Monoclinic ZrPtSe3Te from first principles

ZrPtSe3Te was derived from HfPtSe3Te (Pm; itself made from HfSe2 by substitution) by replacing Hf by Zr.

How was it computed?
VASP relaxed the cell in r2SCAN+D3(BJ), with PBE PAW potentials (Se, Zr_sv, Te, Pt), a 450 eV cutoff, Gaussian smearing of 0.1 eV. A copy was also relaxed with rev-vdW-DF2 (VASP).

Computing times, on virtual CPUs of a shared Intel Xeon server
Method | k-points | One run
r2SCAN+D3(BJ) (VASP) | 6×10×6 | not given
r2SCAN+D3(BJ) (GPAW) | 6×10×6 | 3.8 min on 8 CPUs
rev-vdW-DF2 (VASP) | 6×10×6 | not given
r2SCAN (GPAW) | 6×10×6 | 4.5 min on 6 CPUs
One run is the wall time to compute the 6-atom cell from scratch, at fixed geometry with those k-points, plus any analysis of its bands, orbitals and charges, which differs between methods.

The density of states is a broadened average over interpolated bands, and can be 20% or more from the value at the Fermi level itself.

Where are the atoms?
The crystal is monoclinic (Pm). Its primitive cell in POSCAR format:
ZrPtSe3Te
1.0
6.1195 0 0.0269
0 3.7869 0
0.0273 0 6.2607
Se Te Zr Pt
3 1 1 1
Direct
0.2045 0 0.8567
0.2987 0.5 0.3347
0.7394 0 0.153
0.738 0.5 0.679
0.0266 0 0.4489
0.9927 0.5 0.0276

What does the calculation predict?
Property | Method and value
Formation energy (eV/atom) | r2SCAN+D3(BJ) gives −0.866, rev-vdW-DF2 gives −0.754
Volume per atom (Å³) | r2SCAN+D3(BJ) gives 24.18, rev-vdW-DF2 gives 23.86
Density of states at E_F (states/eV per atom) | r2SCAN+D3(BJ) gives 0.12, rev-vdW-DF2 gives 0.22

It has no band gap in r2SCAN+D3(BJ), and the states at the Fermi level are mainly Te p, Se p and Pt d.